Relaxed structures: InAl2GaAs3Sb

Films of InAl2GaAs3Sb with (010) faces were cut to different thicknesses. Each has the bulk's composition, and bare surfaces. Indices refer to the conventional cell of the ordered crystal (Cm). The in-plane lattice was held at the bulk's, and all atoms relaxed.

InAl2GaAs3Sb (Cm), relaxed in r2SCAN:
{"group": "Cm", "cell": {"a": 13.873, "b": 4.17, "c": 7.223, "beta": 99.96}, "sites": [["Al", "2a", 0.2542, 0.5, 0.2621], ["Al", "2a", 0.4887, 0.5, 0.9959], ["As", "2a", 0.1981, 0.5, 0.5666], ["As", "2a", 0.4334, 0.5, 0.3007], ["As", "2a", 0.4341, 0, 0.8203], ["Ga", "2a", 0.2542, 0, 0.7432], ["In", "2a", 0.0041, 0.5, 0.5006], ["Sb", "2a", 0.1834, 0, 0.0606]]}

InAl2GaAs3Sb (Cm), relaxed in PBEsol:
{"group": "Cm", "cell": {"a": 13.839, "b": 4.162, "c": 7.205, "beta": 99.98}, "sites": [["Al", "2a", 0.254, 0.5, 0.2623], ["Al", "2a", 0.4887, 0.5, 0.9956], ["As", "2a", 0.1979, 0.5, 0.5672], ["As", "2a", 0.4336, 0.5, 0.3014], ["As", "2a", 0.4341, 0, 0.8196], ["Ga", "2a", 0.2541, 0, 0.7431], ["In", "2a", 0.0042, 0.5, 0.5006], ["Sb", "2a", 0.1835, 0, 0.0603]]}

The (010) surface of InAl2GaAs3Sb (Cm), 4.2 Å film, relaxed in r2SCAN:
16
Lattice="7.2228 0.0008 0 -2.4016 13.6637 0 0 0 15.081" pbc="T T F"
Sb 6.218 4.457 6.137
As 1.305 1.012 6.269
As 3.868 7.91 6.282
As 1.404 11.067 6.332
Ga 1.073 3.233 7.214
Al 5.815 6.838 7.254
Al 3.413 10.078 7.277
In 1.005 13.478 7.277
Al 7.016 0.007 7.827
Al 4.614 3.246 7.804
In 2.206 6.646 7.804
Ga -0.127 10.065 7.867
As 2.605 4.235 8.749
As 5.069 1.078 8.799
As 0.104 7.844 8.812
Sb 5.017 11.289 8.944

The (010) surface of InAl2GaAs3Sb (Cm), 4.2 Å film, relaxed in PBEsol:
16
Lattice="7.2052 -0.0001 0 -2.3974 13.6296 0 0 0 15.081" pbc="T T F"
Sb 6.213 4.448 6.134
As 1.311 1.02 6.25
As 3.853 7.883 6.265
As 1.404 11.046 6.303
Ga 1.069 3.224 7.24
Al 5.793 6.816 7.277
Al 3.398 10.048 7.291
In 0.996 13.441 7.285
Al 6.992 0.001 7.804
Al 4.596 3.233 7.79
In 2.194 6.626 7.796
Ga -0.129 10.039 7.841
As 5.052 1.068 8.816
As 2.603 4.232 8.778
As 0.112 7.834 8.831
Sb 5.014 11.263 8.947

The (010) surface of InAl2GaAs3Sb (Cm), 6.2 Å film, relaxed in r2SCAN:
24
Lattice="7.2228 0.0008 0 -2.4016 13.6637 0 0 0 17.1621" pbc="T T F"
Sb 6.002 4.305 6.175
As 3.651 7.725 6.228
As 1.141 0.916 6.332
As 1.197 10.927 6.319
In 1.072 13.497 6.849
Ga 1.072 3.26 6.927
Al 5.795 6.84 6.917
Al 3.386 10.042 6.867
Al 0.232 0.307 8.581
As 5.084 1.043 8.581
Al 4.978 3.528 8.581
As 2.593 4.263 8.581
In 2.593 6.934 8.581
As 0.073 7.847 8.581
Ga 0.294 10.339 8.581
Sb 5.004 11.271 8.581
Ga 1.072 3.26 10.236
Al 5.795 6.84 10.245
Al 3.386 10.042 10.295
In 1.072 13.497 10.313
As 1.141 0.916 10.83
As 1.197 10.927 10.843
As 3.651 7.725 10.934
Sb 6.002 4.305 10.987

The (010) surface of InAl2GaAs3Sb (Cm), 6.2 Å film, relaxed in PBEsol:
24
Lattice="7.2052 -0.0001 0 -2.3974 13.6296 0 0 0 17.1621" pbc="T T F"
Sb 5.98 4.285 6.173
As 3.627 7.697 6.22
As 1.129 0.91 6.319
As 1.184 10.895 6.311
Ga 1.063 3.251 6.947
Al 5.77 6.813 6.944
Al 3.375 10.015 6.897
In 1.056 13.457 6.869
Al 0.247 0.324 8.581
As 5.071 1.04 8.581
Al 4.986 3.531 8.581
As 2.597 4.262 8.581
In 2.605 6.927 8.581
As 0.09 7.837 8.581
Ga 0.32 10.325 8.581
Sb 5.014 11.254 8.581
Ga 1.063 3.251 10.216
Al 5.77 6.813 10.218
Al 3.375 10.015 10.265
In 1.056 13.457 10.293
As 1.129 0.91 10.843
As 3.627 7.697 10.942
As 1.184 10.895 10.851
Sb 5.98 4.285 10.989

The (010) surface of InAl2GaAs3Sb (Cm), 8.3 Å film, relaxed in r2SCAN:
32
Lattice="7.2228 0.0008 0 -2.4016 13.6637 0 0 0 19.2431" pbc="T T F"
Sb 6.03 4.325 6.125
As 3.674 7.72 6.204
As 1.121 0.925 6.318
As 1.174 10.903 6.314
Al 3.337 10.004 6.941
Ga 1.023 3.235 7.041
Al 5.764 6.807 7.031
In 0.985 13.437 6.97
Al 4.891 3.467 8.404
Al 0.122 0.237 8.456
In 2.532 6.886 8.452
Ga 0.199 10.271 8.489
As 5.005 1.006 8.602
Sb 4.937 11.227 8.621
As 2.546 4.226 8.655
As 0.041 7.806 8.671
As 1.242 0.974 10.572
Sb 6.138 4.396 10.622
As 3.805 7.838 10.642
As 1.346 11.058 10.589
In 3.733 0.054 10.791
Ga 1.4 3.439 10.754
Al -1.079 7.069 10.787
Al 3.69 10.299 10.839
Ga -0.178 10.067 12.202
Al 4.563 13.639 12.212
Al 4.538 3.172 12.303
In 2.186 6.606 12.273
As 2.375 4.071 12.929
As -0.079 7.757 12.925
As 4.874 0.888 13.039
Sb 4.829 11.157 13.118

The (010) surface of InAl2GaAs3Sb (Cm), 8.3 Å film, relaxed in PBEsol:
32
Lattice="7.2052 -0.0001 0 -2.3974 13.6296 0 0 0 19.2431" pbc="T T F"
Sb 6.015 4.312 6.115
As 3.65 7.69 6.205
As 1.119 0.924 6.299
As 1.164 10.875 6.307
Al 3.318 9.969 6.987
In 0.971 13.398 7.001
Ga 1.01 3.223 7.067
Al 5.73 6.772 7.077
Al 0.132 0.245 8.446
Al 4.89 3.468 8.393
In 2.53 6.87 8.459
Ga 0.207 10.251 8.487
As 4.996 1.007 8.609
Sb 4.935 11.206 8.642
As 2.546 4.22 8.667
As 0.049 7.792 8.688
As 1.248 0.977 10.555
Sb 6.134 4.391 10.602
As 3.798 7.822 10.634
As 1.347 11.035 10.577
In 3.729 0.055 10.784
Ga 1.406 3.436 10.756
Al -1.066 7.06 10.798
Al 3.691 10.283 10.85
In 2.169 6.583 12.242
Ga -0.189 10.038 12.176
Al 4.532 13.587 12.166
Al 4.517 3.154 12.256
As 2.362 4.06 12.936
As -0.08 7.738 12.944
As 4.849 0.875 13.038
Sb 4.817 11.127 13.128

The (010) surface of InAl2GaAs3Sb (Cm), 10.4 Å film, relaxed in r2SCAN:
40
Lattice="7.2228 0.0008 0 -2.4016 13.6637 0 0 0 21.3241" pbc="T T F"
Sb 5.999 4.306 6.133
As 3.629 7.689 6.207
As 1.093 0.897 6.363
As 1.136 10.871 6.352
Al 3.315 9.981 6.907
In 0.97 13.412 6.946
Ga 0.997 3.217 7.027
Al 5.732 6.795 7.003
Al 4.879 3.462 8.432
Al 0.126 0.235 8.534
As 5.013 1.003 8.538
In 2.504 6.868 8.481
Sb 4.932 11.227 8.544
As 2.533 4.217 8.62
As 0.021 7.803 8.624
Ga 0.182 10.269 8.556
In 3.735 0.055 10.662
As 1.222 0.95 10.662
Ga 1.362 3.423 10.662
Sb 6.083 4.349 10.662
Al -1.135 7.024 10.662
As 3.737 7.789 10.662
Al 3.628 10.251 10.662
As 1.29 11.036 10.662
As 2.533 4.217 12.704
As 0.021 7.803 12.7
Al 0.126 0.235 12.79
As 5.013 1.003 12.786
In 2.504 6.868 12.844
Ga 0.182 10.269 12.768
Sb 4.932 11.227 12.78
Al 4.879 3.462 12.893
Ga 0.997 3.217 14.297
Al 5.732 6.795 14.321
Al 3.315 9.981 14.417
In 0.97 13.412 14.378
As 1.093 0.897 14.961
As 1.136 10.871 14.973
As 3.629 7.689 15.117
Sb 5.999 4.306 15.191

The (010) surface of InAl2GaAs3Sb (Cm), 10.4 Å film, relaxed in PBEsol:
40
Lattice="7.2052 -0.0001 0 -2.3974 13.6296 0 0 0 21.3241" pbc="T T F"
Sb 5.978 4.289 6.134
As 3.606 7.657 6.205
As 1.083 0.89 6.357
As 1.123 10.839 6.352
Al 3.299 9.946 6.947
Al 5.7 6.764 7.044
In 0.951 13.369 6.98
Ga 0.982 3.204 7.054
Al 4.875 3.461 8.432
Al 0.133 0.243 8.538
As 5 1.002 8.542
In 2.506 6.853 8.486
As 2.529 4.213 8.628
As 0.033 7.79 8.631
Ga 0.193 10.25 8.563
Sb 4.932 11.206 8.552
In 3.73 0.058 10.662
As 1.225 0.951 10.662
Ga 1.362 3.419 10.662
Sb 6.071 4.336 10.662
Al -1.125 7.006 10.662
As 3.729 7.77 10.662
Al 3.627 10.232 10.662
As 1.29 11.016 10.662
As 2.529 4.213 12.697
As 0.033 7.79 12.693
Al 0.133 0.243 12.787
As 5 1.002 12.782
In 2.506 6.853 12.838
Ga 0.193 10.25 12.761
Sb 4.932 11.206 12.772
Al 4.875 3.461 12.892
Ga 0.982 3.204 14.27
Al 5.7 6.764 14.28
In 0.951 13.369 14.344
Al 3.299 9.946 14.377
As 1.083 0.89 14.967
As 1.123 10.839 14.972
As 3.606 7.657 15.119
Sb 5.978 4.289 15.19
